Relaxed structures from a DFT study of interstitial Pd in ZrO2 (P42/nmc)

They can include metastable forms and reference structures, such as a clean host or a free molecule. Learned potentials proposed many of the starting structures, and made any amorphous part.

A periodic cell (O96PdZr48, charge +1, atomic moments summing to 1 μB), relaxed in r2SCAN:
145
Lattice="0 -7.2017 10.4544 7.2017 -10.8025 0 7.2017 10.8025 0" pbc="T T T"
O 4.479 -6.304 0.244
O 4.589 -2.785 0.223
O 8.093 0.897 0.249
O 8.136 4.52 0.249
O 8.146 8.127 0.232
O 8.141 -6.313 0.256
O 8.139 -2.705 0.28
O 11.655 -2.713 0.283
O 11.702 0.896 0.251
O 4.498 4.514 0.252
O 7.816 -9.912 0.407
O 4.791 0.924 0.413
Pd 2.68 0.911 0.955
Zr 4.493 -4.547 1.303
Zr 8.087 -4.494 1.301
Zr 11.7 -4.489 1.323
Zr 4.61 -1.039 1.253
Zr 8.107 -0.901 1.296
Zr 11.639 -0.905 1.287
Zr 8.118 2.711 1.273
Zr 11.67 2.694 1.286
Zr 8.101 6.301 1.282
Zr 7.986 -7.989 1.38
Zr 0.718 -0.995 1.366
Zr 4.607 2.813 1.379
O 2.691 -0.923 2.181
O 9.894 -7.871 2.341
O 9.891 -4.552 2.342
O 6.28 -4.477 2.345
O 2.694 -4.419 2.318
O 9.89 2.722 2.309
O 6.316 6.343 2.34
O 6.235 -8.073 2.39
O 6.327 -0.894 2.366
O 9.885 -0.905 2.355
O 13.409 -0.908 2.405
O 6.361 2.748 2.388
O 4.473 -6.26 2.853
O 8.035 -6.283 2.887
O 8.101 -2.721 2.874
O 11.67 -2.74 2.884
O 0.866 -2.631 2.879
O 4.505 -2.636 2.853
O 8.096 0.909 2.854
O 11.678 0.918 2.854
O 4.556 4.534 2.892
O 8.117 4.557 2.851
O 8.096 -9.883 2.972
O 4.478 0.997 2.977
Zr 6.264 -9.894 3.936
Zr 2.692 -6.295 3.914
Zr 6.252 -6.277 3.934
Zr 9.897 -6.285 3.896
Zr 2.695 -2.704 3.893
Zr 6.302 -2.677 3.916
Zr 9.884 -2.698 3.925
Zr 13.461 -2.695 3.942
Zr 6.304 0.909 3.92
Zr 9.886 0.898 3.9
Zr 6.347 4.517 3.932
Zr 2.694 0.939 4.013
O 2.698 -4.481 4.91
O 2.692 -0.892 4.925
O 9.894 2.698 4.879
O 6.312 -11.689 4.977
O 6.29 -8.089 4.976
O 9.892 -8.069 4.987
O 6.275 -4.48 4.963
O 9.896 -4.479 4.963
O 13.516 -4.495 4.97
O 6.283 -0.882 4.961
O 9.904 -0.902 4.961
O 6.31 2.71 4.978
O 4.51 -9.907 5.457
O 8.116 -9.884 5.548
O 4.499 -6.293 5.464
O 8.088 -6.282 5.488
O 11.696 -6.291 5.492
O 0.9 -2.691 5.481
O 4.493 -2.682 5.469
O 8.079 -2.69 5.478
O 11.727 -2.698 5.483
O 4.474 0.916 5.548
O 8.095 0.894 5.464
O 8.104 4.51 5.471
Zr 8.116 -11.696 6.533
Zr 4.571 -8.113 6.486
Zr 8.118 -8.073 6.548
Zr 0.878 -4.475 6.506
Zr 4.554 -4.474 6.498
Zr 8.119 -4.49 6.526
Zr 11.7 -4.498 6.53
Zr 4.504 -0.897 6.535
Zr 8.11 -0.9 6.519
Zr 11.715 -0.895 6.522
Zr 8.054 2.69 6.488
Zr 11.694 -8.075 6.551
O 2.712 -8.04 7.412
O 2.717 -4.557 7.482
O 6.316 -11.721 7.573
O 9.912 -11.737 7.566
O 6.331 -8.133 7.58
O 9.905 -8.099 7.6
O 6.332 -4.456 7.572
O 9.906 -4.493 7.571
O 13.496 -4.503 7.574
O 6.306 -0.897 7.567
O 9.91 -0.89 7.555
O 6.285 2.686 7.588
O 4.602 -6.293 8.05
O 8.123 -13.552 8.095
O 4.52 -9.915 8.052
O 8.124 -9.938 8.126
O 0.856 -6.325 8.092
O 8.111 -6.296 8.099
O 11.701 -6.299 8.105
O 4.505 -2.724 8.094
O 8.119 -2.669 8.09
O 11.706 -2.689 8.089
O 4.499 0.878 8.132
O 8.111 0.925 8.07
Zr 2.746 -6.356 8.819
Zr 6.308 -13.51 9.114
Zr 2.718 -9.949 9.092
Zr 6.314 -9.945 9.118
Zr 9.907 -6.311 9.134
Zr 2.712 -2.718 9.148
Zr 6.319 -2.685 9.118
Zr 9.911 -2.702 9.135
Zr 6.309 0.888 9.115
Zr 9.906 -9.923 9.165
Zr 6.345 -6.296 9.192
Zr 13.486 -6.304 9.182
O 2.98 -8.13 9.933
O 2.719 -4.607 10.086
O 6.27 -15.271 10.195
O 6.37 -11.741 10.178
O 9.899 -11.729 10.175
O 13.459 -8.152 10.206
O 6.338 -8.146 10.179
O 9.906 -8.096 10.202
O 6.356 -4.451 10.19
O 9.897 -4.51 10.171
O 6.319 -0.888 10.184
O 9.909 -0.9 10.168

A periodic cell (O96PdZr48, charge +3, atomic moments summing to 0.9 μB), relaxed in r2SCAN:
145
Lattice="0 -7.2017 10.4544 7.2017 -10.8025 0 7.2017 10.8025 0" pbc="T T T"
O 4.583 -6.381 0.236
O 8.136 -6.219 0.21
O 4.535 -2.831 0.183
O 8.054 0.9 0.236
O 11.757 0.896 0.214
O 8.073 4.459 0.24
O 4.548 4.63 0.188
O 8.149 8.027 0.209
O 8.066 -2.663 0.289
O 11.796 -2.63 0.281
O 4.494 0.903 0.411
O 1.211 0.9 0.516
Zr 4.619 -1.109 1.186
Zr 4.624 2.908 1.193
Zr 7.996 -7.907 1.262
Zr 4.519 -4.602 1.295
Zr 8.107 -4.432 1.308
Zr 11.712 -4.406 1.316
Zr 0.787 -1.088 1.274
Zr 8.103 -0.881 1.319
Zr 11.671 -0.866 1.327
Zr 8.106 2.682 1.306
Zr 11.683 2.661 1.316
Zr 8.101 6.231 1.286
Pd 2.77 0.902 1.82
O 2.724 -1.077 2.147
O 9.924 -7.924 2.151
O 2.704 -4.522 2.33
O 6.309 -4.527 2.345
O 6.295 2.649 2.343
O 9.899 2.679 2.336
O 6.316 6.318 2.342
O 6.297 -8.142 2.353
O 9.904 -4.487 2.372
O 9.895 -0.89 2.368
O 13.488 -0.878 2.362
O 6.286 -0.849 2.353
O 0.9 -2.68 2.849
O 4.515 -2.716 2.822
O 4.517 4.507 2.834
O 4.501 -6.33 2.857
O 8.104 -6.331 2.857
O 8.089 -2.681 2.874
O 11.698 -2.687 2.878
O 8.093 0.898 2.864
O 11.699 0.898 2.852
O 8.092 4.475 2.862
O 8.209 -9.932 3.105
O 4.301 0.905 3.083
Zr 6.281 -9.909 3.934
Zr 2.698 -6.333 3.9
Zr 6.305 -6.303 3.939
Zr 9.92 -6.227 3.915
Zr 2.715 -2.79 3.898
Zr 6.287 -2.704 3.93
Zr 9.894 -2.672 3.915
Zr 13.507 -2.707 3.942
Zr 6.304 0.896 3.915
Zr 9.894 0.9 3.911
Zr 6.293 4.499 3.937
Zr 2.652 0.884 4.434
O 2.696 -4.542 4.927
O 6.304 -4.501 4.949
O 9.886 2.683 4.938
O 6.353 -11.697 4.98
O 6.363 -8.119 4.968
O 9.889 -8 5.031
O 9.9 -4.468 4.967
O 13.48 -4.507 4.951
O 2.684 -1.031 5.037
O 6.234 -0.891 4.962
O 9.893 -0.879 4.973
O 6.223 2.682 4.953
O 4.533 -9.903 5.44
O 8.04 0.901 5.44
O 4.526 -6.329 5.472
O 8.08 -6.259 5.478
O 11.702 -6.27 5.463
O 0.867 -2.757 5.473
O 4.515 -2.747 5.452
O 8.079 -2.675 5.47
O 11.711 -2.676 5.472
O 8.064 4.477 5.494
O 4.424 0.886 5.645
O 8.152 -9.912 5.683
Zr 4.512 -8.12 6.524
Zr 0.893 -4.532 6.535
Zr 4.518 -4.533 6.523
Zr 8.094 -4.464 6.519
Zr 11.687 -4.468 6.51
Zr 8.108 -0.886 6.519
Zr 11.7 -0.884 6.521
Zr 8.104 2.679 6.524
Zr 8.088 -11.802 6.586
Zr 8.078 -8.021 6.576
Zr 11.7 -8.046 6.561
Zr 4.519 -0.99 6.566
O 2.705 -8.065 7.502
O 2.708 -4.534 7.502
O 6.284 -11.742 7.597
O 9.912 -11.701 7.608
O 6.296 -8.089 7.59
O 9.89 -8.109 7.614
O 6.317 -4.506 7.569
O 9.89 -4.511 7.571
O 13.48 -4.528 7.569
O 6.318 -0.9 7.586
O 9.904 -0.901 7.557
O 6.3 2.746 7.575
O 4.507 -9.908 8.041
O 8.109 -13.519 8.078
O 4.531 -6.292 8.118
O 8.099 -6.315 8.093
O 11.663 -6.312 8.063
O 4.514 -2.699 8.058
O 8.116 -2.694 8.077
O 11.696 -2.722 8.086
O 8.113 0.92 8.054
O 8.1 -9.929 8.178
O 0.895 -6.287 8.182
O 4.52 0.92 8.167
Zr 6.297 -13.506 9.12
Zr 2.715 -9.955 9.106
Zr 6.303 -9.95 9.117
Zr 9.906 -9.875 9.143
Zr 2.727 -6.296 9.094
Zr 6.324 -6.303 9.129
Zr 9.882 -6.313 9.146
Zr 13.431 -6.301 9.063
Zr 6.32 -2.657 9.108
Zr 9.902 -2.739 9.118
Zr 2.719 -2.637 9.129
Zr 6.32 0.905 9.127
O 2.816 -8.15 10.055
O 2.798 -4.448 10.065
O 6.471 -15.352 10.177
O 6.326 -11.733 10.182
O 9.931 -11.64 10.224
O 6.239 -8.121 10.174
O 9.903 -8.08 10.234
O 13.678 -8.049 10.182
O 6.239 -4.482 10.163
O 9.904 -4.525 10.2
O 9.927 -0.971 10.174
O 6.345 -0.878 10.175

A periodic cell (O40PdZr20, charge +2), relaxed in r2SCAN:
61
Lattice="3.6008 7.2017 -5.2272 3.6008 7.2017 5.2272 7.2017 -3.6008 -5.2272" pbc="T T T"
O 9.872 2.682 -8.024
O 8.122 4.527 -7.638
Zr 6.372 4.408 -6.515
Zr 9.915 4.483 -6.532
O 6.48 6.259 -5.788
O 9.937 2.662 -5.479
O 6.309 2.645 -5.395
O 9.886 6.273 -5.424
O 13.517 9.887 -5.446
O 8.152 0.879 -4.976
O 8.139 4.405 -5
O 4.525 4.469 -5.02
O 11.68 8.107 -4.975
O 8.278 8.114 -4.74
Pd 6.292 8.167 -4.409
Zr 8.076 2.638 -3.897
Zr 4.55 2.66 -3.935
Zr 4.336 6.148 -3.915
Zr 8.228 6.138 -3.945
Zr 11.697 6.322 -3.937
Zr 11.718 9.885 -3.914
Zr 7.979 -0.8 -3.783
Zr 8.23 10.015 -3.768
O 6.291 6.54 -3.153
O 2.71 2.679 -2.946
O 6.303 10.207 -2.928
O 6.236 -0.863 -2.78
O 9.851 2.674 -2.839
O 6.313 2.76 -2.802
O 9.895 6.34 -2.805
O 9.993 9.905 -2.766
O 4.576 0.973 -2.37
O 4.507 4.556 -2.391
O 8.064 4.597 -2.385
O 11.719 8.056 -2.35
O 8.196 11.767 -2.374
O 8.028 0.925 -2.333
O 4.503 8.256 -2.261
O 8.089 8.305 -2.226
Zr 2.691 0.795 -1.726
Zr 2.692 4.449 -1.283
Zr 6.271 4.395 -1.275
Zr 9.839 4.502 -1.287
Zr 9.9 8.076 -1.3
Zr 6.33 11.682 -1.342
Zr 6.302 0.89 -1.233
Zr 6.295 8.104 -1.232
O 2.676 2.517 -0.395
O 6.287 6.249 -0.448
O 6.271 9.927 -0.272
O 6.299 2.699 -0.154
O 9.881 6.299 -0.198
O 4.461 4.457 0.217
O 8.104 4.456 0.208
O 4.501 8.095 0.287
O 8.053 8.077 0.296
O 0.723 0.892 0.453
Zr 4.397 6.28 1.248
Zr 8.137 6.243 1.251
O 6.291 6.421 2.09
O 4.395 8.087 2.844

A periodic cell (O40PdZr20, charge +4), relaxed in HSE06:
61
Lattice="3.6008 7.2017 -5.2272 3.6008 7.2017 5.2272 7.2017 -3.6008 -5.2272" pbc="T T T"
O 9.913 2.762 -8.112
O 8.087 4.478 -7.677
Zr 6.287 4.465 -6.568
Zr 9.902 4.466 -6.574
O 6.362 6.214 -5.596
O 6.244 2.685 -5.489
O 9.968 2.7 -5.497
O 9.834 6.331 -5.5
O 13.662 9.938 -5.51
O 8.037 0.983 -5.141
O 4.494 4.412 -5.086
O 8.175 4.392 -5.15
O 11.692 8.184 -5.077
O 4.837 8.087 -4.621
O 7.783 8.106 -4.611
Zr 8.001 -0.691 -4.053
Zr 8.204 6.076 -4.068
Zr 8.106 2.691 -3.983
Zr 4.403 6.076 -4.013
Zr 11.708 6.444 -3.871
Zr 11.685 9.892 -3.904
Zr 4.554 2.695 -3.834
Pd 6.306 8.092 -3.298
O 6.312 6.147 -3.086
O 6.291 10.037 -3.065
O 6.351 -0.989 -2.869
O 2.695 2.653 -2.888
O 6.364 2.7 -2.854
O 9.853 2.703 -2.857
O 9.847 6.396 -2.871
O 9.874 9.83 -2.876
O 8.136 0.876 -2.507
O 4.507 4.483 -2.459
O 8.078 4.519 -2.515
O 8.102 11.72 -2.464
O 11.706 8.122 -2.439
O 4.566 0.955 -2.152
O 4.77 8.037 -2.071
O 7.831 8.14 -2.06
Zr 6.424 0.881 -1.396
Zr 9.785 4.509 -1.402
Zr 2.706 0.895 -1.322
Zr 6.29 4.441 -1.328
Zr 2.714 4.512 -1.348
Zr 9.891 8.115 -1.342
Zr 6.325 11.75 -1.319
Zr 6.301 8.101 -0.647
O 6.163 2.656 -0.268
O 2.69 2.781 -0.345
O 9.966 6.256 -0.263
O 6.385 6.167 -0.185
O 6.24 10.029 -0.166
O 8.117 4.399 0.143
O 4.528 4.591 0.137
O 4.488 8.144 0.474
O 8.116 8.053 0.479
Zr 4.583 2.924 1.202
Zr 8.096 6.138 1.334
Zr 4.453 6.297 1.381
O 6.309 6.386 2.319
O 4.444 8.098 3.068

A periodic cell (O40PdZr20, charge +3, net moment 1 μB), relaxed in HSE06:
61
Lattice="3.6008 7.2017 -5.2272 3.6008 7.2017 5.2272 7.2017 -3.6008 -5.2272" pbc="T T T"
O 9.887 2.719 -8.11
O 8.081 4.478 -7.663
Zr 6.286 4.484 -6.562
Zr 9.882 4.451 -6.58
O 6.37 6.247 -5.588
O 6.245 2.681 -5.502
O 9.956 2.701 -5.481
O 9.893 6.27 -5.491
O 13.627 9.927 -5.495
O 8.055 0.966 -5.082
O 4.498 4.441 -5.064
O 8.141 4.407 -5.107
O 11.676 8.169 -5.028
O 8.053 8.097 -4.785
O 4.79 8.1 -4.645
Zr 8.212 6.119 -4.065
Zr 7.979 -0.713 -3.996
Zr 8.094 2.695 -3.956
Zr 4.398 6.11 -3.983
Zr 8.193 10.076 -4.038
Zr 4.542 2.695 -3.871
Zr 11.707 6.429 -3.867
Zr 11.681 9.91 -3.919
Pd 6.34 8.103 -3.351
O 6.32 6.141 -3.082
O 6.29 10.063 -3.074
O 6.312 -0.965 -2.864
O 2.701 2.666 -2.893
O 6.333 2.716 -2.868
O 9.854 2.681 -2.852
O 9.86 6.362 -2.863
O 9.883 9.843 -2.889
O 8.1 4.508 -2.478
O 8.083 0.876 -2.43
O 4.495 4.499 -2.441
O 11.694 8.101 -2.398
O 8.103 11.711 -2.439
O 4.548 0.919 -2.255
O 4.628 8.024 -2.055
O 7.873 8.144 -2.128
Zr 6.296 4.476 -1.359
Zr 9.806 4.515 -1.363
Zr 2.716 0.899 -1.33
Zr 6.344 0.878 -1.32
Zr 2.707 4.507 -1.33
Zr 9.883 8.117 -1.34
Zr 6.311 11.745 -1.337
Zr 6.258 8.103 -0.755
O 2.74 2.748 -0.352
O 6.235 2.714 -0.282
O 9.971 6.28 -0.258
O 6.362 6.195 -0.201
O 6.246 10.013 -0.197
O 8.137 4.444 0.172
O 4.525 4.569 0.155
O 8.085 8.066 0.415
O 4.56 8.125 0.516
Zr 8.085 6.191 1.339
Zr 4.455 6.273 1.375
O 6.299 6.339 2.331
O 4.457 8.083 3.077

A periodic cell (O40PdZr20, charge +2), relaxed in HSE06:
61
Lattice="3.6008 7.2017 -5.2272 3.6008 7.2017 5.2272 7.2017 -3.6008 -5.2272" pbc="T T T"
O 9.929 2.75 -8.11
O 8.144 4.543 -7.577
Zr 9.961 4.49 -6.565
Zr 6.321 4.51 -6.54
O 6.142 6.299 -5.603
O 9.953 2.72 -5.508
O 9.844 6.302 -5.46
O 13.483 9.826 -5.52
O 6.274 2.719 -5.441
O 8.093 0.993 -5.066
O 4.46 4.437 -5.052
O 8.12 4.467 -5.03
O 11.637 8.116 -5.027
O 7.848 8.089 -4.654
Zr 7.99 -0.769 -4.079
Zr 4.403 6.178 -4.066
Zr 4.562 2.742 -3.862
Zr 8.12 2.715 -3.926
Zr 8.255 6.131 -3.926
Zr 11.74 6.356 -3.904
Zr 11.768 9.875 -3.941
Zr 8.264 10.029 -3.895
Pd 6.235 8.094 -3.413
O 6.309 6.135 -3.091
O 6.289 10.069 -3.123
O 2.726 2.651 -2.924
O 9.898 2.672 -2.881
O 9.997 9.941 -2.854
O 6.348 -0.935 -2.843
O 6.348 2.708 -2.831
O 9.932 6.329 -2.833
O 8.104 0.897 -2.45
O 4.504 4.476 -2.409
O 8.123 4.517 -2.383
O 11.764 8.11 -2.438
O 8.132 11.68 -2.412
O 4.701 8.078 -2.205
O 4.554 0.887 -2.147
O 8.144 8.285 -2.02
Zr 2.695 0.894 -1.382
Zr 6.311 11.7 -1.388
Zr 6.408 0.869 -1.337
Zr 6.3 4.439 -1.332
Zr 2.727 4.497 -1.314
Zr 9.927 4.531 -1.263
Zr 9.998 8.175 -1.33
Zr 6.408 8.094 -0.867
O 2.489 2.688 -0.408
O 6.221 9.981 -0.255
O 6.201 2.664 -0.239
O 6.321 6.191 -0.243
O 9.845 6.399 -0.244
O 8.133 4.446 0.238
O 4.461 4.491 0.202
O 0.597 0.903 0.325
O 4.532 8.113 0.349
O 7.964 8.091 0.546
Zr 4.478 6.292 1.319
Zr 8.125 6.19 1.369
O 6.307 6.301 2.313
O 4.474 8.07 2.897

A periodic cell (O40PdZr20, charge +1, net moment 1 μB), relaxed in HSE06:
61
Lattice="3.6008 7.2017 -5.2272 3.6008 7.2017 5.2272 7.2017 -3.6008 -5.2272" pbc="T T T"
O 9.786 2.636 -8.028
O 8.092 4.496 -7.635
Zr 6.348 4.427 -6.526
Zr 9.876 4.452 -6.533
O 6.62 6.266 -5.803
O 6.28 2.647 -5.462
O 9.964 2.661 -5.48
O 13.433 9.837 -5.454
O 9.902 6.22 -5.448
O 8.151 4.381 -4.997
O 4.536 4.519 -5.018
O 8.154 0.886 -4.928
O 11.593 8.09 -4.914
O 8.36 8.103 -4.806
Pd 6.245 8.045 -4.276
Zr 8.199 6.139 -3.958
Zr 11.661 9.924 -3.966
Zr 4.535 2.705 -3.944
Zr 8.097 2.655 -3.871
Zr 4.279 6.175 -3.851
Zr 11.67 6.319 -3.889
Zr 8.181 9.981 -3.872
Zr 7.992 -0.818 -3.83
O 6.262 6.159 -3.136
O 2.702 2.636 -2.937
O 9.89 2.643 -2.854
O 6.302 2.789 -2.882
O 6.293 10.101 -2.891
O 6.269 -0.914 -2.798
O 9.886 6.274 -2.817
O 9.927 9.871 -2.833
O 4.599 0.957 -2.383
O 4.423 4.489 -2.374
O 8.122 4.507 -2.373
O 8.182 11.738 -2.385
O 8.043 0.915 -2.31
O 11.677 7.987 -2.294
O 4.499 8.055 -2.253
O 8.033 8.13 -2.273
Zr 2.743 0.833 -1.646
Zr 6.277 4.484 -1.389
Zr 6.342 11.697 -1.372
Zr 2.648 4.434 -1.254
Zr 9.842 8.082 -1.33
Zr 6.303 0.875 -1.193
Zr 9.88 4.502 -1.24
Zr 6.275 8.146 -1.186
O 6.273 6.27 -0.42
O 2.679 2.555 -0.332
O 6.328 2.754 -0.255
O 6.281 9.964 -0.262
O 9.86 6.348 -0.213
O 4.47 4.465 0.232
O 8.121 4.506 0.228
O 4.54 8.106 0.328
O 8.027 8.105 0.29
O 0.574 0.872 0.451
Zr 4.441 6.279 1.253
Zr 8.143 6.281 1.27
O 6.306 6.431 2.131
O 4.439 8.059 2.921

A periodic cell (O40PdZr20), relaxed in HSE06:
61
Lattice="3.6008 7.2017 -5.2272 3.6008 7.2017 5.2272 7.2017 -3.6008 -5.2272" pbc="T T T"
O 9.775 2.66 -8.053
O 8.075 4.511 -7.623
Zr 6.323 4.472 -6.538
Zr 9.855 4.457 -6.546
O 6.493 6.305 -5.73
O 6.268 2.679 -5.501
O 9.956 2.684 -5.475
O 9.91 6.218 -5.467
O 13.431 9.836 -5.469
O 8.127 0.92 -4.95
O 8.13 4.414 -5.005
O 4.511 4.511 -5.038
O 8.346 8.108 -4.905
O 11.588 8.088 -4.923
Pd 6.192 7.906 -3.994
Zr 11.641 9.921 -3.985
Zr 8.138 9.95 -3.957
Zr 8.034 -0.817 -3.906
Zr 4.52 2.729 -3.934
Zr 8.115 2.695 -3.865
Zr 4.292 6.176 -3.866
Zr 8.19 6.176 -3.947
Zr 11.684 6.322 -3.887
O 6.283 5.867 -3.111
O 2.697 2.622 -2.941
O 9.928 2.634 -2.877
O 6.295 2.756 -2.906
O 9.889 9.862 -2.885
O 6.303 10.07 -2.9
O 6.306 -0.927 -2.828
O 9.901 6.253 -2.831
O 4.586 0.924 -2.372
O 8.167 4.426 -2.356
O 4.388 4.459 -2.378
O 8.17 11.732 -2.399
O 8.073 0.925 -2.332
O 8.044 8.048 -2.275
O 11.67 8.016 -2.318
O 4.497 7.964 -2.194
Zr 2.769 0.899 -1.503
Zr 6.289 4.517 -1.416
Zr 6.347 11.718 -1.387
Zr 2.64 4.49 -1.28
Zr 9.852 8.111 -1.339
Zr 6.317 0.878 -1.225
Zr 9.907 4.519 -1.233
Zr 6.281 8.173 -1.165
O 6.304 6.29 -0.398
O 2.694 2.663 -0.345
O 6.347 2.748 -0.296
O 6.269 9.983 -0.267
O 9.848 6.381 -0.237
O 4.512 4.489 0.218
O 8.123 4.521 0.245
O 8.027 8.134 0.299
O 0.525 0.905 0.436
O 4.575 8.112 0.366
Zr 4.493 6.285 1.275
Zr 8.139 6.301 1.281
O 6.323 6.396 2.19
O 4.483 8.06 2.975

A periodic cell (O40PdZr20, charge +2, net moment 2 μB), relaxed in HSE06:
61
Lattice="3.6008 7.2017 -5.2272 3.6008 7.2017 5.2272 7.2017 -3.6008 -5.2272" pbc="T T T"
O 9.904 2.73 -8.118
O 8.105 4.498 -7.622
Zr 9.926 4.475 -6.578
Zr 6.316 4.499 -6.548
O 6.259 6.281 -5.587
O 6.246 2.698 -5.514
O 9.933 2.714 -5.503
O 9.882 6.281 -5.484
O 13.556 9.88 -5.508
O 8.057 0.979 -5.063
O 4.467 4.433 -5.068
O 8.124 4.452 -5.049
O 11.66 8.14 -5.015
O 8.031 8.095 -4.829
Zr 7.999 -0.722 -4.003
Zr 4.414 6.123 -4.011
Zr 8.223 6.148 -3.974
Zr 8.204 10.067 -4.005
Zr 4.542 2.7 -3.891
Zr 8.122 2.712 -3.937
Zr 11.716 6.384 -3.906
Zr 11.717 9.898 -3.936
Pd 6.289 8.103 -3.518
O 6.314 6.022 -3.053
O 6.301 10.184 -3.064
O 6.317 -0.946 -2.862
O 2.697 2.633 -2.928
O 9.894 2.636 -2.885
O 6.334 2.768 -2.892
O 9.906 6.352 -2.863
O 9.913 9.858 -2.901
O 8.051 0.917 -2.414
O 4.458 4.468 -2.431
O 8.177 4.488 -2.402
O 11.715 8.101 -2.403
O 8.164 11.727 -2.434
O 4.557 0.94 -2.28
O 4.644 8.068 -2.169
O 7.966 8.113 -2.194
Zr 2.714 0.902 -1.388
Zr 6.305 4.484 -1.4
Zr 9.896 8.136 -1.356
Zr 6.321 11.71 -1.399
Zr 6.338 0.887 -1.298
Zr 2.699 4.514 -1.326
Zr 9.899 4.509 -1.28
Zr 6.305 8.092 -0.889
O 2.657 2.724 -0.369
O 6.24 2.715 -0.29
O 9.923 6.33 -0.26
O 6.239 9.976 -0.252
O 6.338 6.21 -0.232
O 8.144 4.461 0.218
O 4.501 4.552 0.162
O 0.915 0.907 0.431
O 4.54 8.112 0.394
O 8.063 8.08 0.384
Zr 8.114 6.213 1.326
Zr 4.491 6.289 1.339
O 6.328 6.364 2.311
O 4.467 8.066 2.958

A periodic cell (O40PdZr20, charge +4), relaxed in DD-RSH-CAM:
61
Lattice="3.6008 7.2017 -5.2272 3.6008 7.2017 5.2272 7.2017 -3.6008 -5.2272" pbc="T T T"
O 9.913 2.764 -8.123
O 8.085 4.478 -7.668
Zr 6.283 4.464 -6.569
Zr 9.896 4.466 -6.574
O 6.364 6.211 -5.611
O 6.241 2.682 -5.504
O 9.971 2.703 -5.512
O 9.828 6.33 -5.511
O 13.668 9.937 -5.522
O 8.037 0.985 -5.128
O 4.497 4.411 -5.075
O 8.175 4.39 -5.137
O 11.686 8.186 -5.064
O 4.85 8.087 -4.606
O 7.769 8.105 -4.596
Zr 8 -0.691 -4.052
Zr 8.204 6.076 -4.067
Zr 8.106 2.691 -3.982
Zr 4.403 6.077 -4.016
Zr 11.713 6.447 -3.869
Zr 11.685 9.892 -3.902
Zr 4.554 2.697 -3.833
Pd 6.306 8.093 -3.29
O 6.311 6.156 -3.105
O 6.292 10.031 -3.085
O 6.349 -0.992 -2.881
O 2.697 2.656 -2.899
O 6.365 2.7 -2.866
O 9.852 2.703 -2.869
O 9.849 6.399 -2.883
O 9.874 9.828 -2.887
O 8.137 0.872 -2.496
O 4.51 4.487 -2.452
O 8.077 4.523 -2.504
O 8.098 11.716 -2.457
O 11.708 8.122 -2.429
O 4.567 0.958 -2.138
O 4.78 8.04 -2.058
O 7.821 8.139 -2.048
Zr 6.424 0.882 -1.397
Zr 9.786 4.508 -1.403
Zr 2.706 0.894 -1.32
Zr 6.289 4.441 -1.328
Zr 2.717 4.513 -1.349
Zr 9.896 8.115 -1.343
Zr 6.325 11.749 -1.319
Zr 6.301 8.1 -0.635
O 2.69 2.783 -0.361
O 6.158 2.657 -0.28
O 9.971 6.258 -0.275
O 6.391 6.161 -0.196
O 6.235 10.033 -0.178
O 4.526 4.591 0.148
O 8.124 4.396 0.155
O 4.499 8.143 0.49
O 8.105 8.054 0.494
Zr 4.583 2.923 1.199
Zr 8.091 6.136 1.334
Zr 4.454 6.295 1.382
O 6.307 6.383 2.308
O 4.442 8.096 3.084

A periodic cell (O40PdZr20, charge +3, net moment 1 μB), relaxed in DD-RSH-CAM:
61
Lattice="3.6008 7.2017 -5.2272 3.6008 7.2017 5.2272 7.2017 -3.6008 -5.2272" pbc="T T T"
O 9.885 2.723 -8.122
O 8.077 4.477 -7.657
Zr 6.283 4.484 -6.566
Zr 9.877 4.452 -6.58
O 6.375 6.243 -5.605
O 6.242 2.679 -5.517
O 9.961 2.702 -5.494
O 9.887 6.274 -5.503
O 13.633 9.93 -5.508
O 8.059 0.969 -5.073
O 4.504 4.437 -5.057
O 8.14 4.402 -5.099
O 11.667 8.17 -5.016
O 8.043 8.096 -4.774
O 4.799 8.1 -4.632
Zr 8.211 6.117 -4.068
Zr 7.98 -0.712 -3.997
Zr 8.095 2.696 -3.958
Zr 4.397 6.109 -3.988
Zr 8.191 10.076 -4.045
Zr 4.54 2.696 -3.868
Zr 11.712 6.433 -3.863
Zr 11.679 9.91 -3.921
Pd 6.338 8.103 -3.343
O 6.319 6.143 -3.098
O 6.292 10.061 -3.089
O 6.31 -0.972 -2.877
O 2.703 2.67 -2.903
O 6.335 2.719 -2.883
O 9.852 2.678 -2.864
O 9.861 6.367 -2.875
O 9.882 9.838 -2.901
O 8.093 4.511 -2.47
O 8.088 0.872 -2.423
O 4.499 4.502 -2.436
O 11.697 8.1 -2.389
O 8.098 11.711 -2.432
O 4.554 0.921 -2.235
O 7.872 8.141 -2.105
O 4.625 8.027 -2.034
Zr 6.295 4.473 -1.358
Zr 9.798 4.516 -1.37
Zr 2.718 0.899 -1.326
Zr 6.352 0.879 -1.325
Zr 2.713 4.508 -1.332
Zr 9.886 8.116 -1.341
Zr 6.311 11.749 -1.335
Zr 6.256 8.103 -0.737
O 2.743 2.753 -0.369
O 6.227 2.71 -0.297
O 9.974 6.279 -0.269
O 6.37 6.185 -0.213
O 6.241 10.024 -0.207
O 8.146 4.441 0.184
O 4.522 4.574 0.164
O 8.077 8.068 0.437
O 4.57 8.126 0.54
Zr 8.078 6.188 1.34
Zr 4.457 6.273 1.378
O 6.298 6.338 2.321
O 4.452 8.081 3.1
